Relaxed structures: Ge3H

The hydrogen that caps both faces of a (0001) film of Ge was replaced by F, Cl or Br. The film has 8 atoms in its cell. They relaxed, at the in-plane lattice that an earlier step gave it.

A sheet of Ge3H, relaxed in PBE (GPAW):
8
Lattice="4.0633 0 0 -2.0317 3.5189 0 0 0 23.6604" pbc="T T F"
H 0 2.346 6.55
Ge 0 2.346 8.12
Ge 2.032 1.173 8.912
Ge 2.032 1.173 11.41
Ge 0 2.346 12.251
Ge 0 2.346 14.748
Ge 2.032 1.173 15.541
H 2.032 1.173 17.11

A sheet of Ge3H, with F for the outermost H, relaxed in PBE (GPAW):
8
Lattice="4.0633 0 0 -2.0317 3.5189 0 0 0 23.8444" pbc="T T F"
F 0 2.346 6.472
Ge 0 2.346 8.243
Ge 2.032 1.173 8.997
Ge 2.032 1.173 11.501
Ge 0 2.346 12.343
Ge 0 2.346 14.847
Ge 2.032 1.173 15.602
F 2.032 1.173 17.373

A sheet of Ge3H, with Cl for the outermost H, relaxed in PBE (GPAW):
8
Lattice="4.0633 0 0 -2.0317 3.5189 0 0 0 24.7444" pbc="T T F"
Cl 0 2.346 6.472
Ge 0 2.346 8.653
Ge 2.032 1.173 9.443
Ge 2.032 1.173 11.95
Ge 0 2.346 12.795
Ge 0 2.346 15.301
Ge 2.032 1.173 16.091
Cl 2.032 1.173 18.272

A sheet of Ge3H, with Br for the outermost H, relaxed in PBE (GPAW):
8
Lattice="4.0633 0 0 -2.0317 3.5189 0 0 0 25.1044" pbc="T T F"
Br 0 2.346 6.484
Ge 0 2.346 8.823
Ge 2.032 1.173 9.619
Ge 2.032 1.173 12.128
Ge 0 2.346 12.976
Ge 0 2.346 15.486
Ge 2.032 1.173 16.281
Br 2.032 1.173 18.62
